Relaxed structures: In2Al2P3Sb

In In2Al2P3Sb, a fraction x of the P atoms was replaced by As. Every composition used one cell of 16 atoms with 6 of these sites, and the atoms and the lattice relaxed.

In2Al2P3Sb (Cm), relaxed in r2SCAN+SOC:
{"group": "Cm", "cell": {"a": 13.65, "b": 4.115, "c": 7.203, "beta": 100.2}, "sites": [["Al", "2a", 0.0006, 0.5, 0.475], ["Al", "2a", 0.2549, 0.5, 0.2539], ["In", "2a", 0.0103, 0, 0.0339], ["In", "2a", 0.2337, 0, 0.7404], ["P", "2a", 0.1769, 0.5, 0.5317], ["P", "2a", 0.2004, 0, 0.0861], ["P", "2a", 0.4335, 0.5, 0.3299], ["Sb", "2a", 0.4404, 0, 0.7992]]}

In4Al4AsP5Sb2 (P1), relaxed in PBEsol:
16
Lattice="-6.8412 2.0629 0.013 0.0001 8.2517 0.0001 1.2573 -4.1259 -7.0802" pbc="T T T"
Sb -5.023 0.007 -5.651
Sb -5.014 4.116 -5.651
In -2.288 0.002 -5.239
In -2.265 4.125 -5.229
P -1.768 2.054 -3.77
P -1.755 6.198 -3.776
Al 0.568 2.011 -3.384
Al 0.573 6.242 -3.384
As -5.501 6.189 -2.35
P -5.514 2.063 -2.309
Al -3.163 2.061 -1.786
Al -3.105 6.191 -1.769
P -2.633 4.118 -0.591
P -2.615 8.259 -0.589
In -0.094 0.001 -0.224
In -0.118 4.123 -0.225

In4Al4AsP5Sb2 (P1), relaxed in r2SCAN:
16
Lattice="-6.8631 2.0681 0.0122 0.0001 8.2728 0 1.2603 -4.1364 -7.1169" pbc="T T T"
Sb -5.041 0.003 -5.677
Sb -5.033 4.133 -5.678
In -2.296 0.002 -5.269
In -2.275 4.135 -5.26
P -1.767 2.059 -3.788
P -1.755 6.214 -3.793
Al 0.574 2.021 -3.403
Al 0.579 6.252 -3.403
P -5.533 2.068 -2.324
As -5.524 6.205 -2.349
Al -3.174 2.067 -1.803
Al -3.119 6.206 -1.786
P -2.643 4.129 -0.602
P -2.626 8.28 -0.6
In -0.095 0.002 -0.227
In -0.12 4.134 -0.212

In2Al2As2PSb (Cm), relaxed in HSE06:
{"group": "Cm", "cell": {"a": 13.878, "b": 4.2, "c": 7.314, "beta": 100.02}, "sites": [["Al", "2a", 0.0047, 0.5, 0.4825], ["Al", "2a", 0.2521, 0.5, 0.2595], ["As", "2a", 0.1985, 0, 0.0824], ["As", "2a", 0.4342, 0.5, 0.3325], ["In", "2a", 0.0059, 0, 0.0255], ["In", "2a", 0.2363, 0, 0.7338], ["P", "2a", 0.1783, 0.5, 0.536], ["Sb", "2a", 0.4401, 0, 0.7978]]}

In2Al2As2PSb (started in Cm), relaxed in PBEsol:
16
Lattice="-6.9202 2.0964 0.0067 -0.0002 8.3848 0 1.2652 -4.1924 -7.1743" pbc="T T T"
Sb -5.081 0 -5.72
Sb -5.081 4.192 -5.72
In -2.341 0 -5.258
In -2.341 4.193 -5.258
P -1.794 2.096 -3.841
P -1.794 6.289 -3.841
Al 0.542 2.096 -3.459
Al 0.542 6.289 -3.459
As -5.584 2.096 -2.389
As -5.584 6.289 -2.389
Al -3.161 2.097 -1.853
Al -3.162 6.289 -1.853
As -2.644 4.193 -0.584
As -2.644 8.385 -0.584
In -0.046 0 -0.19
In -0.046 4.192 -0.19

In2Al2As2PSb (Cm), relaxed in r2SCAN:
{"group": "Cm", "cell": {"a": 13.88, "b": 4.201, "c": 7.319, "beta": 100.02}, "sites": [["Al", "2a", 0.0045, 0.5, 0.482], ["Al", "2a", 0.2523, 0.5, 0.2593], ["As", "2a", 0.1988, 0, 0.083], ["As", "2a", 0.4341, 0.5, 0.3328], ["In", "2a", 0.006, 0, 0.0259], ["In", "2a", 0.2361, 0, 0.734], ["P", "2a", 0.1781, 0.5, 0.5352], ["Sb", "2a", 0.4401, 0, 0.7977]]}

In2Al2As2PSb (Cm), relaxed in r2SCAN+SOC:
{"group": "Cm", "cell": {"a": 13.879, "b": 4.2, "c": 7.318, "beta": 100.02}, "sites": [["Al", "2a", 0.0045, 0.5, 0.482], ["Al", "2a", 0.2523, 0.5, 0.2594], ["As", "2a", 0.1987, 0, 0.083], ["As", "2a", 0.4341, 0.5, 0.3327], ["In", "2a", 0.006, 0, 0.0259], ["In", "2a", 0.2361, 0, 0.734], ["P", "2a", 0.1781, 0.5, 0.5353], ["Sb", "2a", 0.4401, 0, 0.7977]]}

In4Al4As5PSb2 (P1), relaxed in PBEsol:
16
Lattice="-6.9573 2.1044 0.0089 -0.0003 8.4165 0.0001 1.2742 -4.2084 -7.206" pbc="T T T"
Sb -5.103 0.007 -5.76
Sb -5.113 4.203 -5.744
In -2.361 0.037 -5.31
In -2.361 4.171 -5.309
P -1.801 2.104 -3.857
As -1.798 6.313 -3.858
Al 0.545 2.103 -3.478
Al -6.341 8.417 -3.457
As -5.604 2.115 -2.385
As -5.623 6.302 -2.377
Al -3.176 2.107 -1.863
Al -3.212 6.309 -1.815
As -2.662 4.206 -0.589
As -2.652 8.418 -0.59
In -0.045 -0.006 -0.187
In -0.071 4.215 -0.188

In4Al4As5PSb2 (P1), relaxed in r2SCAN:
16
Lattice="-6.9761 2.1086 0.0077 -0.0002 8.4337 0.0001 1.2764 -4.217 -7.2381" pbc="T T T"
Sb -5.119 0.008 -5.783
Sb -5.13 4.209 -5.767
In -2.365 0.036 -5.338
In -2.368 4.181 -5.337
P -1.8 2.108 -3.87
As -1.798 6.326 -3.874
Al 0.552 2.107 -3.491
Al -6.358 8.435 -3.474
As -5.622 2.117 -2.39
As -5.639 6.316 -2.385
Al -3.188 2.111 -1.875
Al -3.221 6.322 -1.831
As -2.672 4.216 -0.601
As -2.662 8.434 -0.601
In -0.049 -0.005 -0.181
In -0.074 4.223 -0.187

In2Al2As3Sb (Cm), relaxed in HSE06:
{"group": "Cm", "cell": {"a": 14.027, "b": 4.233, "c": 7.377, "beta": 100.11}, "sites": [["Al", "2a", 0.2538, 0.5, 0.2536], ["Al", "2a", 0.4998, 0, 0.4818], ["As", "2a", 0.178, 0.5, 0.5362], ["As", "2a", 0.1985, 0, 0.0833], ["As", "2a", 0.4337, 0.5, 0.3283], ["In", "2a", 0.0074, 0, 0.0246], ["In", "2a", 0.2384, 0, 0.7419], ["Sb", "2a", 0.4405, 0, 0.8002]]}

In2Al2As3Sb (Cm), relaxed in PBEsol:
{"group": "Cm", "cell": {"a": 13.988, "b": 4.225, "c": 7.349, "beta": 100.15}, "sites": [["Al", "2a", 0.2538, 0.5, 0.2529], ["Al", "2a", 0.4999, 0, 0.4814], ["As", "2a", 0.1782, 0.5, 0.5359], ["As", "2a", 0.1985, 0, 0.083], ["As", "2a", 0.4336, 0.5, 0.3292], ["In", "2a", 0.0073, 0, 0.0254], ["In", "2a", 0.2383, 0, 0.7417], ["Sb", "2a", 0.4405, 0, 0.8005]]}

In2Al2As3Sb (Cm), relaxed in r2SCAN:
{"group": "Cm", "cell": {"a": 14.025, "b": 4.233, "c": 7.38, "beta": 100.11}, "sites": [["Al", "2a", 0.254, 0.5, 0.2537], ["Al", "2a", 0.4998, 0, 0.4814], ["As", "2a", 0.1777, 0.5, 0.5355], ["As", "2a", 0.1988, 0, 0.0839], ["As", "2a", 0.4336, 0.5, 0.3287], ["In", "2a", 0.0075, 0, 0.025], ["In", "2a", 0.2382, 0, 0.742], ["Sb", "2a", 0.4406, 0, 0.8]]}

In2Al2As3Sb (Cm), relaxed in r2SCAN+SOC:
{"group": "Cm", "cell": {"a": 14.023, "b": 4.231, "c": 7.379, "beta": 100.11}, "sites": [["Al", "2a", 0.2539, 0.5, 0.2537], ["Al", "2a", 0.4998, 0, 0.4814], ["As", "2a", 0.1778, 0.5, 0.5355], ["As", "2a", 0.1987, 0, 0.0839], ["As", "2a", 0.4336, 0.5, 0.3286], ["In", "2a", 0.0075, 0, 0.025], ["In", "2a", 0.2382, 0, 0.742], ["Sb", "2a", 0.4406, 0, 0.7999]]}
